Relaxed structures: Li2LuIn

In Li2LuIn, every Lu atom was replaced by La, Dy, Er or Pb. Each began in the structure of Li2LuIn, and the atoms and the lattice relaxed within its symmetry.

Li2LuIn (Fm-3m), relaxed in PBEsol+D3(BJ) (GPAW):
{"group": "Fm-3m", "cell": {"a": 6.549}, "sites": [["In", "4b", 0, 0, 0.5], ["Li", "8c", 0.25, 0.25, 0.25], ["Lu", "4a", 0, 0, 0]]}

Li2LaIn (Fm-3m), relaxed in PBE (VASP):
{"group": "Fm-3m", "cell": {"a": 7.128}, "sites": [["In", "4b", 0, 0, 0.5], ["La", "4a", 0, 0, 0], ["Li", "8c", 0.25, 0.25, 0.25]]}

Li2DyIn (Fm-3m), spin-polarized, relaxed in PBE (VASP):
{"group": "Fm-3m", "cell": {"a": 6.972}, "sites": [["Dy", "4a", 0, 0, 0], ["In", "4b", 0, 0, 0.5], ["Li", "8c", 0.25, 0.25, 0.25]]}

Li2ErIn (Fm-3m), spin-polarized, relaxed in PBE (VASP):
{"group": "Fm-3m", "cell": {"a": 6.968}, "sites": [["Er", "4a", 0, 0, 0], ["In", "4b", 0, 0, 0.5], ["Li", "8c", 0.25, 0.25, 0.25]]}

Li2PbIn (Fm-3m), unstable to distortion according to a learned potential, relaxed in PBEsol+D3(BJ) (GPAW):
{"group": "Fm-3m", "cell": {"a": 6.701}, "sites": [["In", "4b", 0, 0, 0.5], ["Li", "8c", 0.25, 0.25, 0.25], ["Pb", "4a", 0, 0, 0]]}

Li2LaIn (Fm-3m), held on the lattice of Li2LuIn, relaxed in PBE (VASP):
{"group": "Fm-3m", "cell": {"a": 6.773}, "sites": [["In", "4b", 0, 0, 0.5], ["La", "4a", 0, 0, 0], ["Li", "8c", 0.25, 0.25, 0.25]]}
